Relaxed structures: Sn2Si5Ge7

In Sn2Si5Ge7, one Si atom in 10 (site 3 of 3) was replaced by B, Al or In. All runs used one cell of 28 atoms, in which the atoms and the lattice relaxed.

Sn2Si5Ge7 (Cm), relaxed in r2SCAN:
{"group": "Cm", "cell": {"a": 6.972, "b": 28.327, "c": 4.034, "beta": 125.34}, "sites": [["Ge", "2a", 0.2406, 0, 0.7407], ["Ge", "4b", 0.2363, 0.1348, 0.7362], ["Ge", "4b", 0.2393, 0.4316, 0.7393], ["Ge", "4b", 0.2818, 0.2925, 0.7817], ["Si", "2a", 0.496, 0.5, 0.9962], ["Si", "4b", 0.0005, 0.1357, 0.0005], ["Si", "4b", 0.4971, 0.0681, 0.9972], ["Sn", "4b", 0.0017, 0.2889, 0.0016]]}

Sn2Si5Ge7 (started in Cm), relaxed in PBEsol (doubtful: it relaxed to a cell whose proportions differ from the given one's by over 8%):
{"group": "Imm2", "cell": {"a": 4.028, "b": 28.268, "c": 5.671}, "sites": [["Ge", "2a", 0, 0, 0.7392], ["Ge", "4d", 0, 0.1344, 0.7361], ["Ge", "4d", 0, 0.2926, 0.784], ["Ge", "4d", 0, 0.4319, 0.7381], ["Si", "2b", 0, 0.5, 0.9972], ["Si", "4d", 0, 0.0678, 0.998], ["Si", "4d", 0, 0.3648, 0.0006], ["Sn", "4d", 0, 0.2109, 0.0001]]}

B substituting for Si (site 3 of 3) in Sn2Si5Ge7 (Cm), 1 in 10, relaxed in r2SCAN:
28
Lattice="-3.9406 0 -5.6726 3.9398 0 -5.6722 -1.9699 -14.0951 2.8361" pbc="T T T"
Ge -0.005 -10.349 -7.139
Ge -0.001 -1.681 -7.05
Ge 0 -5.784 -6.849
Si -0.017 -12.266 -5.695
Sn -0.005 -8.143 -5.703
Si -0.001 -3.697 -5.681
B -0.001 0 -5.724
Ge -1.784 0 -4.448
Ge 1.783 0 -4.449
Ge -1.975 -3.746 -4.303
Ge 1.974 -3.73 -4.308
Ge -1.971 -12.414 -4.214
Ge -1.97 -8.311 -4.013
Ge 1.969 -8.254 -4.024
Sn -1.975 -5.952 -2.867
Sn 1.974 -5.917 -2.863
Si -1.987 -1.829 -2.859
Si 1.987 -1.822 -2.859
Si -1.971 -10.398 -2.845
Si 1.971 -10.314 -2.839
Ge 0.004 -10.366 -1.472
Ge 0.001 -1.893 -1.492
Ge -0.001 -5.842 -1.187
Si 0.017 -12.273 -0.023
Sn 0.005 -8.178 -0.027
Si 0.001 -3.781 -0.003
Si 0 0 -0.002
Ge -1.969 -12.202 1.345

B substituting for Si (site 3 of 3) in Sn2Si5Ge7 (Cm), 1 in 10, relaxed in PBEsol (doubtful: it relaxed to a cell whose proportions differ from the given one's by over 8%):
28
Lattice="-3.9349 0 -5.6662 3.934 0 -5.6658 -1.967 -14.0817 2.8329" pbc="T T T"
Si -0.002 0 -11.322
Si -1.947 -1.811 -8.521
Ge -0.004 -10.344 -7.128
Ge -0.001 -1.664 -7.036
Ge 0.001 -5.771 -6.842
Si -3.914 -12.271 -5.688
Si -0.022 -12.263 -5.688
Sn -0.004 -8.131 -5.702
Si -0.001 -3.683 -5.678
B -0.001 0 -5.713
Ge -1.77 0 -4.453
Ge 1.768 0 -4.453
Ge -1.971 -3.738 -4.295
Ge 1.97 -3.721 -4.299
Ge -1.968 -12.418 -4.203
Ge -1.966 -8.311 -4.009
Ge 1.967 -8.249 -4.02
Sn -1.971 -5.951 -2.87
Sn 1.973 -5.915 -2.864
Si -1.989 -1.818 -2.855
Si -1.968 -10.399 -2.845
Si 1.967 -10.31 -2.836
Ge 0.003 -10.361 -1.466
Ge 0 -1.885 -1.489
Ge 0 -5.832 -1.187
Sn 0.006 -8.167 -0.032
Si 0 -3.771 -0.003
Ge -1.967 -12.197 1.344

Al substituting for Si (site 3 of 3) in Sn2Si5Ge7 (Cm), 1 in 10, relaxed in r2SCAN:
28
Lattice="-4.0197 0 -5.7028 4.0412 0 -5.718 -2.0206 -14.2173 2.859" pbc="T T T"
Si 0.02 0 -11.408
Si -1.983 -1.947 -8.574
Ge 0.019 -2 -7.199
Ge 0.02 -5.942 -6.95
Si -4.003 -12.271 -5.715
Si -0.013 -12.276 -5.723
Sn 0.007 -8.247 -5.719
Si 0.006 -3.897 -5.738
Al 0.004 0 -5.729
Ge -1.992 -3.817 -4.37
Ge 2.014 -3.833 -4.373
Ge -2.002 -12.217 -4.34
Ge -2.03 0 -4.286
Ge 2.054 0 -4.294
Ge -2.001 -8.275 -4.091
Ge 2.026 -8.323 -4.099
Si 2.017 -10.368 -2.859
Si -2.014 -10.32 -2.878
Sn -2.013 -5.97 -2.86
Sn 2.019 -6.003 -2.867
Si -2.034 -1.942 -2.864
Ge -4.013 -10.4 -1.511
Ge -0.007 -10.384 -1.514
Ge 0.003 -1.932 -1.486
Ge 0.006 -5.894 -1.24
Sn -0.001 -8.215 -0.008
Si -0.003 -3.85 0
Ge -2.017 -12.285 1.373

Al substituting for Si (site 3 of 3) in Sn2Si5Ge7 (Cm), 1 in 10, relaxed in PBEsol (doubtful: it relaxed to a cell whose proportions differ from the given one's by over 8%):
28
Lattice="-4.0132 0 -5.6911 4.0371 0 -5.7081 -2.0186 -14.1922 2.854" pbc="T T T"
Si 0.022 0 -11.384
Si -1.979 -1.941 -8.555
Ge 0.02 -1.997 -7.188
Ge 0.021 -5.936 -6.934
Si -3.998 -12.251 -5.701
Si -0.011 -12.256 -5.709
Sn 0.008 -8.239 -5.71
Si 0.007 -3.89 -5.727
Al 0.005 0 -5.716
Ge -1.988 -3.805 -4.363
Ge 2.011 -3.823 -4.366
Ge -1.998 -12.195 -4.334
Ge -2.028 0 -4.279
Ge 2.052 0 -4.288
Ge -1.997 -8.256 -4.08
Ge 2.026 -8.312 -4.089
Si 2.015 -10.356 -2.852
Si -2.011 -10.303 -2.873
Sn -2.01 -5.953 -2.856
Sn 2.018 -5.991 -2.866
Si -2.03 -1.936 -2.855
Ge -4.006 -10.387 -1.509
Ge -0.008 -10.369 -1.512
Ge 0.004 -1.925 -1.486
Ge 0.007 -5.88 -1.235
Sn -0.001 -8.201 -0.012
Si -0.004 -3.836 0.002
Ge -2.015 -12.267 1.368

In substituting for Si (site 3 of 3) in Sn2Si5Ge7 (Cm), 1 in 10, relaxed in r2SCAN:
28
Lattice="-4.0366 0 -5.7274 4.059 0 -5.7432 -2.0295 -14.2677 2.8716" pbc="T T T"
Si 0.023 0 -11.456
Si -1.993 -1.981 -8.61
Ge 0.021 -2.121 -7.271
Ge 0.021 -6 -6.988
Si 0.006 -3.965 -5.764
In 0.003 0 -5.755
Si -4.023 -12.287 -5.738
Si -0.011 -12.294 -5.746
Sn 0.008 -8.295 -5.743
Ge -2.009 -12.147 -4.4
Ge 2.019 -3.862 -4.402
Ge -1.996 -3.833 -4.402
Ge -2.115 0 -4.237
Ge 2.14 0 -4.247
Ge 2.034 -8.354 -4.123
Ge -2.009 -8.268 -4.117
Si 2.027 -10.398 -2.872
Si -2.023 -10.303 -2.892
Sn -2.022 -5.973 -2.871
Sn 2.028 -6.031 -2.879
Si -2.041 -1.974 -2.874
Ge -4.026 -10.435 -1.531
Ge -0.011 -10.406 -1.53
Ge 0.002 -1.946 -1.486
Ge 0.005 -5.914 -1.251
Sn -0.001 -8.237 -0.008
Si -0.003 -3.87 0
Ge -2.027 -12.322 1.386

In substituting for Si (site 3 of 3) in Sn2Si5Ge7 (Cm), 1 in 10, relaxed in PBEsol (doubtful: it relaxed to a cell whose proportions differ from the given one's by over 8%):
28
Lattice="-4.0294 0 -5.7147 4.0542 0 -5.7323 -2.0271 -14.2389 2.8662" pbc="T T T"
Si 0.025 0 -11.432
Si -1.99 -1.975 -8.59
Ge 0.022 -2.116 -7.257
Ge 0.023 -5.994 -6.971
Si 0.007 -3.958 -5.751
Si -4.018 -12.264 -5.723
Si -0.008 -12.272 -5.731
Sn 0.008 -8.287 -5.732
In 0.004 0 -5.744
Ge -2.005 -12.123 -4.391
Ge 2.016 -3.851 -4.394
Ge -1.991 -3.818 -4.395
Ge -2.108 0 -4.233
Ge 2.136 0 -4.243
Ge 2.033 -8.34 -4.112
Ge -2.004 -8.245 -4.105
Si 2.024 -10.383 -2.864
Si -2.02 -10.281 -2.885
Sn -2.019 -5.951 -2.866
Sn 2.026 -6.017 -2.876
Si -2.036 -1.967 -2.865
Ge -4.018 -10.421 -1.529
Ge -0.011 -10.388 -1.527
Ge 0.003 -1.938 -1.485
Ge 0.006 -5.899 -1.246
Sn -0.001 -8.222 -0.01
Si -0.003 -3.856 0.002
Ge -2.024 -12.301 1.381
